Crystal record: MgTiRu2 (P4/mmm)

MgTiRu2 was modelled from MgVRu2 (P4/mmm) by replacing V by Ti.

Structure relaxed by r2SCAN in our DFT code. Relaxed separately: PBEsol (our DFT code).

Computing times, on virtual CPUs of a shared AMD EPYC server
Method | k-points | One run
r2SCAN (our DFT code) | 12×12×6 | 21 s on 1 CPU
PBEsol (our DFT code) | 12×12×6 | 21 s on 1 CPU
MS-PBEl (VASP) | 12×12×6 | not given
rSCAN (GPAW) | 12×12×6 | not given
HSE06 (our DFT code) | 10×10×5 | 40 s on 2 CPUs
One run is the wall time to compute the 4-atom cell from scratch, at fixed geometry with those k-points, plus any analysis of its bands, orbitals and charges, which differs between methods.

The plasma energy is the unscreened one, from the bands' slopes on the Fermi surface, which was sampled on a fine grid of its own, and not on the k-mesh. It is not the plasmon's energy, which is shifted by transitions between bands. Among metals that have been measured, Drude fits to optical data mostly come within 10% of such values for simple and noble metals. They are up to about 40% lower for transition metals and their compounds, and lower still for strongly correlated ones. The mean over directions is a root mean square. The resistivity is only the part that phonons cause in a perfect, ordered crystal, by the Boltzmann equation with harmonic phonons and no thermal expansion. In tests, half of 74 compounds measured 1.1 to 2 times r2SCAN's value, or 1.2 to 2.1 times PBEsol's, in part from their defects. A quarter measured more, carbides often several times as much, and a few about a third less than was computed. The mean over directions is the inverse of the mean conductivity, and is near a polycrystal's value.

Property | r2SCAN | PBEsol
Formation energy (eV/atom) | −0.368 | −0.288
Volume per atom (Å³) | 14.66 | 14.46
Resistivity from phonons at 300 K (mean over directions), in μΩ cm | 15.7 | 15.8
Drude plasma energy (mean over directions), in eV | 6.19 | 6.09

It has no band gap in r2SCAN, and the states at the Fermi level are mainly Ru d. It has none in HSE06 either. Local-orbital rev-vdW-DF2 in the program CP2K has no result, as it failed a test of convergence.

At 0 K, r2SCAN finds no imaginary vibration in a supercell of 128 atoms.

The crystal is tetragonal (P4/mmm). Its primitive cell in POSCAR format:
MgTiRu2
1.0
3.0753 0 0
0 3.0753 0
0 0 6.2006
Mg Ti Ru
1 1 2
Direct
0 0 0
0 0 0.5
0.5 0.5 0.2652
0.5 0.5 0.7348